Relaxed structures: W2RuPt

In W2RuPt, every Ru atom was replaced by Mo or Ir. Each began in the structure of W2RuPt, and the atoms and the lattice relaxed within its symmetry.

W2RuPt (P4/mmm), relaxed in MS-B86bl (VASP):
{"group": "P4/mmm", "cell": {"a": 3.886, "c": 3.922}, "sites": [["Pt", "1c", 0.5, 0.5, 0], ["Ru", "1a", 0, 0, 0], ["W", "2e", 0, 0.5, 0.5]]}

W2MoPt (P4/mmm), relaxed in PBEsol (VASP):
{"group": "P4/mmm", "cell": {"a": 3.954, "c": 3.918}, "sites": [["Mo", "1a", 0, 0, 0], ["Pt", "1c", 0.5, 0.5, 0], ["W", "2e", 0, 0.5, 0.5]]}

W2IrPt (P4/mmm), relaxed in PBEsol (VASP):
{"group": "P4/mmm", "cell": {"a": 3.854, "c": 4.01}, "sites": [["Ir", "1a", 0, 0, 0], ["Pt", "1c", 0.5, 0.5, 0], ["W", "2e", 0, 0.5, 0.5]]}

W2IrPt (P4/mmm), relaxed in LDA (Quantum ESPRESSO):
{"group": "P4/mmm", "cell": {"a": 3.832, "c": 3.987}, "sites": [["Ir", "1a", 0, 0, 0], ["Pt", "1c", 0.5, 0.5, 0], ["W", "2e", 0, 0.5, 0.5]]}

W2IrPt (P4/mmm), relaxed in MS-B86bl (VASP):
{"group": "P4/mmm", "cell": {"a": 3.852, "c": 4.01}, "sites": [["Ir", "1a", 0, 0, 0], ["Pt", "1c", 0.5, 0.5, 0], ["W", "2e", 0, 0.5, 0.5]]}
